Relaxed structures: Ge

One point defect at a time was put into pure Ge: Ge vacancy; H interstitial; O interstitial. The perfect cell has 36 atoms. Its lattice was held, and the atoms relaxed.

A neutral Ge vacancy in Ge (P63/mmc), 36-atom cell, relaxed in PBEsol (GPAW):
{"group": "R3m", "cell": {"a": 12.018, "c": 19.812}, "sites": [["Ge", "3a", 0, 0, 0.1316], ["Ge", "3a", 0, 0, 0.2565], ["Ge", "3a", 0, 0, 0.466], ["Ge", "3a", 0, 0, 0.5906], ["Ge", "3a", 0, 0, 0.901], ["Ge", "9b", 0.0957, 0.1913, 0.7649], ["Ge", "9b", 0.1075, 0.2151, 0.9609], ["Ge", "9b", 0.11, 0.2201, 0.6374], ["Ge", "9b", 0.11, 0.2201, 0.0872], ["Ge", "9b", 0.1106, 0.5553, 0.0909], ["Ge", "9b", 0.1108, 0.2216, 0.2993], ["Ge", "18c", 0.0002, 0.3317, 0.5907], ["Ge", "18c", 0.0017, 0.3296, 0.7982]]}

A neutral H interstitial in Ge (P63/mmc), 36-atom cell, relaxed in PBEsol (GPAW):
37
Lattice="0 6.9384 6.6039 -6.0088 3.4692 -6.6039 -6.0088 -3.4692 6.6039" pbc="T T T"
Ge -8.017 2.345 -2.895
Ge -4.006 2.364 -2.892
Ge -6.032 5.831 -2.847
Ge -7.944 2.384 -0.436
Ge -4.006 2.356 -0.412
Ge -6.017 5.807 -0.39
H -10.015 0.03 0.015
Ge -5.993 1.184 0.432
Ge -2.018 1.184 0.432
Ge -8.004 4.662 0.413
Ge -4.006 4.666 0.427
Ge -6.076 8.085 0.458
Ge -10.015 1.616 0.565
Ge -6.006 1.19 2.901
Ge -2.006 1.19 2.901
Ge -7.989 4.64 2.87
Ge -4.006 4.656 2.898
Ge -6.003 8.126 2.917
Ge -10.015 1.244 2.98
Ge -10.015 5.758 3.647
Ge -6.003 -1.124 3.709
Ge -4.006 2.345 3.728
Ge -6.006 5.811 3.725
Ge -2.006 5.811 3.725
Ge -7.989 2.361 3.757
Ge -10.015 5.385 6.062
Ge -6.076 -1.085 6.168
Ge -8.004 2.338 6.213
Ge -4.006 2.335 6.199
Ge -5.993 5.817 6.194
Ge -2.018 5.817 6.194
Ge -6.016 1.193 7.017
Ge -4.006 4.644 7.038
Ge -7.944 4.616 7.062
Ge -6.032 1.171 9.474
Ge -4.006 4.638 9.517
Ge -8.017 4.657 9.521

A neutral O interstitial in Ge (P63/mmc), 36-atom cell, relaxed in PBEsol (GPAW):
37
Lattice="0 6.9384 6.6039 -6.0088 3.4692 -6.6039 -6.0088 -3.4692 6.6039" pbc="T T T"
Ge -3.992 2.286 -2.916
Ge -5.931 5.82 -2.818
Ge -7.976 2.236 -2.65
Ge -4.029 2.333 -0.462
Ge -5.979 5.809 -0.363
Ge -7.977 2.232 -0.231
Ge -1.966 1.113 -0.01
Ge -7.976 4.604 0.441
Ge -3.982 4.624 0.388
Ge -6.02 8.128 0.42
Ge -10.018 1.112 0.476
Ge -5.936 1.112 0.476
O -1.96 0.448 1.661
Ge -4.008 4.604 2.834
Ge -9.997 1.136 2.925
Ge -5.956 1.137 2.924
Ge -7.976 4.63 2.911
Ge -6.027 8.126 2.89
Ge -1.966 1.112 3.332
Ge -1.967 5.711 3.554
Ge -5.951 -1.183 3.686
Ge -7.977 2.3 3.709
Ge -9.985 5.806 3.707
Ge -5.967 5.805 3.707
Ge -4.013 2.35 3.783
Ge -1.967 5.704 5.973
Ge -5.914 -1.135 6.14
Ge -7.976 2.308 6.182
Ge -3.964 2.339 6.239
Ge -9.998 5.765 6.185
Ge -5.955 5.764 6.185
Ge -5.961 1.155 6.991
Ge -7.976 4.626 7.001
Ge -3.923 4.659 7.022
Ge -5.935 1.135 9.438
Ge -7.976 4.605 9.47
Ge -3.916 4.657 9.493
